Computed properties of YSc2Ga2N5 (R-3m)

This crystal was derived from YSc2In2N5 (R-3m; itself made from ScN by substitution) by replacing In by Ga.

How was it computed?
PBE: plane-wave DFT (VASP), gave the structure
MACE-MPA-0: machine-learned potential, relaxed for itself
r2SCAN: meta-GGA DFT (VASP), at the PBE geometry

Computing times, on virtual CPUs of a shared server
Method | k-points | One run
PBE (VASP) | 9×9×9 | 5.2 min on 2 CPUs
r2SCAN (VASP) | 9×9×9 | 6.8 min on 4 CPUs
MACE-MPA-0 | n/a | under 1 s on 1 CPU
One run is the wall time to compute the 10-atom cell from scratch, at fixed geometry with those k-points, plus any analysis of its bands, orbitals and charges, which differs between methods.

In PBE, the valence edge lies off the points of symmetry and was only roughly located, which at times puts the hole mass 10% or more off.

Where are the atoms?
The crystal is trigonal (R-3m). Its primitive cell in extended XYZ format, in Å:
10
Lattice="-3.2205 0 0 1.6103 -2.7891 0 1.6103 0.9297 12.7419" pbc="T T T"
N 0 -1.859 8.941
N 1.61 -0.93 6.371
N 0 0 3.801
N 0 -1.859 1.425
N 0 0 11.317
Sc 0 0 7.676
Sc 0 -1.859 5.066
Y 0 0 0
Ga 1.61 -0.93 10.134
Ga -1.61 -0.93 2.608

Y has 6 N at 2.34 Å; Sc has 6 N at 2.25 to 2.27 Å; Ga has 6 N at 2.20 to 2.21 Å.

What does the calculation predict?
Property | Method and value
Band gap (eV) | PBE gives 1.00, r2SCAN gives 1.42
Formation energy (eV/atom) | PBE gives −1.039, MACE-MPA-0 gives −1.094
Volume per atom (Å³) | PBE gives 11.45, MACE-MPA-0 gives 11.35
Bulk modulus (GPa) | MACE-MPA-0 gives 182
Harmonic-mean electron mass (m_e) | PBE gives 0.420
Harmonic-mean hole mass (m_e) | PBE gives 0.63

In PBE the gap is indirect; the valence edge is mainly N p; the conduction edge is mainly Sc d and Y d.

What is known of its stability?
At 0 K, MACE-MPA-0 finds no imaginary vibration in a supercell of 40 atoms.